Relaxed structures: Ti2Co3Al

In Ti2Co3Al, one Ti atom in 8 was replaced by Zr, Mo or Ta. All runs used one cell of 24 atoms, in which the atoms and the lattice relaxed.

Zr substituting for Ti in Ti2Co3Al (Cmmm), 1 in 8, spin-polarized, relaxed in r2SCAN:
24
Lattice="2.0878 -6.2614 2.978 2.0878 6.2614 2.978 -4.176 0 5.9563" pbc="T T T"
Ti 2.091 -2.043 3
Al 0 -0.005 2.978
Ti 2.064 2.023 2.984
Co 0.047 -2.123 4.433
Co -2.088 0.048 4.429
Co 2.088 -4.14 4.471
Co 2.088 -0.001 4.465
Co -0.001 2.121 4.463
Co 2.041 4.138 4.502
Ti 0.024 -4.239 5.95
Al 0.026 0.018 5.946
Ti -0.003 4.218 5.934
Zr -2.088 -2.039 5.956
Ti 2.088 -2.039 5.956
Al 4.15 0.018 5.966
Ti -2.088 2.036 5.956
Ti 2.088 2.044 5.956
Co 2.087 -0.001 7.447
Co -0.001 2.082 7.418
Co -2.135 4.137 7.414
Co -2.088 -4.179 7.472
Co 0.046 -2.125 7.476
Co -2.089 0.048 7.484
Al 0 0.003 8.934

Zr substituting for Ti in Ti2Co3Al (Cmmm), 1 in 8, spin-polarized, relaxed in PBEsol:
24
Lattice="2.0623 -6.2004 2.9442 2.0623 6.2004 2.9442 -4.125 0 5.8887" pbc="T T T"
Al 0 -0.005 2.944
Ti 2.065 -2.023 2.968
Ti 2.037 2.001 2.951
Co 2.062 -4.1 4.421
Co 0.052 -2.104 4.381
Co 2.064 0 4.416
Co -2.063 0.053 4.377
Co 0 2.1 4.412
Co 2.01 4.096 4.452
Ti 0.026 -4.199 5.882
Zr -2.063 -2.018 5.889
Ti 2.062 -2.019 5.888
Al 0.024 0.018 5.879
Al 4.1 0.018 5.898
Ti -2.063 2.017 5.889
Ti 2.062 2.024 5.888
Ti -0.003 4.177 5.865
Co 0 2.062 7.332
Co -2.114 4.094 7.328
Co -2.063 -4.138 7.39
Co 0.052 -2.106 7.393
Co 2.061 0 7.361
Co -2.062 0.053 7.4
Al 0 0.004 8.833

Mo substituting for Ti in Ti2Co3Al (Cmmm), 1 in 8, spin-polarized, relaxed in r2SCAN:
24
Lattice="2.0792 -6.2273 2.95 2.0792 6.2273 2.95 -4.1594 0 5.9006" pbc="T T T"
Al 0 0.012 2.95
Ti 2.076 2.039 2.952
Co 2.075 -4.113 4.422
Co 0.018 -2.106 4.42
Co -2.078 0.014 4.426
Co 2.074 0.002 4.42
Co 0.003 2.115 4.428
Co 2.06 4.122 4.43
Ti 0.003 -4.188 5.898
Mo -2.08 -2.044 5.9
Ti 2.079 -2.028 5.9
Al -4.151 -0.009 5.903
Al -0.009 -0.009 5.898
Ti -2.08 2.032 5.9
Ti 2.079 2.019 5.9
Ti 0.002 4.201 5.927
Co -2.083 -4.142 7.383
Co 0.018 -2.107 7.38
Co -2.081 0.014 7.375
Co 2.084 0.002 7.381
Co 0.003 2.085 7.368
Co -2.099 4.12 7.371
Ti -2.082 -2.027 8.824
Al -0.001 -0.005 8.85

Mo substituting for Ti in Ti2Co3Al (Cmmm), 1 in 8, spin-polarized, relaxed in PBEsol:
24
Lattice="2.0589 -6.1784 2.9099 2.0589 6.1784 2.9099 -4.1184 0 5.8201" pbc="T T T"
Al 0.006 -0.014 0.008
Al 0 0.017 2.91
Co 2.052 -4.077 4.364
Co 0.032 -2.085 4.354
Co -2.061 0.021 4.371
Co 2.055 0.005 4.356
Co 0.007 2.101 4.366
Co 2.027 4.093 4.376
Ti -0.004 -4.148 5.818
Mo -2.059 -2.043 5.82
Ti 2.059 -2.014 5.82
Al -0.006 -0.014 5.812
Ti -2.059 2.021 5.82
Ti 2.059 2.006 5.82
Ti 0.003 4.165 5.86
Co -2.065 -4.127 7.295
Co 0.032 -2.088 7.285
Co -2.058 0.021 7.269
Co 2.063 0.005 7.284
Co 0.005 2.051 7.254
Co -2.092 4.091 7.265
Ti -2.063 -2.013 8.69
Al 0 -0.006 8.73
Ti -2.056 2.03 8.732

Ta substituting for Ti in Ti2Co3Al (Cmmm), 1 in 8, spin-polarized, relaxed in r2SCAN:
24
Lattice="2.0801 -6.2382 2.9684 2.0801 6.2382 2.9684 -4.1604 0 5.9369" pbc="T T T"
Ti 2.08 -2.032 2.983
Al 0 -0.002 2.968
Ti 2.062 2.023 2.973
Co 0.004 -2.118 4.448
Co -2.08 0.008 4.446
Co 2.081 -4.119 4.451
Co 2.08 0 4.452
Co -0.001 2.119 4.454
Co 2.076 4.12 4.457
Ti 0.018 -4.215 5.932
Ta -2.08 -2.04 5.937
Ti 2.08 -2.031 5.937
Al 0.009 0.009 5.935
Al 4.151 0.009 5.938
Ti -2.08 2.034 5.937
Ti 2.08 2.03 5.937
Ti 0 4.207 5.922
Co -2.08 -4.125 7.422
Co 0.004 -2.118 7.426
Co -2.081 0.008 7.428
Co 2.08 0 7.422
Co -0.001 2.113 7.42
Co -2.084 4.12 7.417
Al 0 0.002 8.905

Ta substituting for Ti in Ti2Co3Al (Cmmm), 1 in 8, spin-polarized, relaxed in PBEsol:
24
Lattice="2.0579 -6.1846 2.9309 2.0579 6.1846 2.9309 -4.1159 0 5.8619" pbc="T T T"
Ti 2.058 -2.014 2.947
Al 0 -0.003 2.931
Ti 2.037 2.005 2.935
Co 2.058 -4.086 4.395
Co 0.007 -2.1 4.39
Co -2.058 0.013 4.389
Co 2.058 0.001 4.396
Co -0.001 2.099 4.398
Co 2.05 4.085 4.403
Ti -0.001 4.17 5.846
Ti 0.02 -4.18 5.857
Ta -2.058 -2.023 5.862
Ti 2.058 -2.013 5.862
Al 0.01 0.01 5.859
Al 4.106 0.01 5.864
Ti -2.058 2.016 5.862
Ti 2.058 2.013 5.862
Co -2.058 -4.094 7.33
Co 0.007 -2.099 7.333
Co -2.058 0.013 7.335
Co 2.058 0.001 7.328
Co -0.001 2.09 7.325
Co -2.066 4.085 7.321
Al 0 0.002 8.793
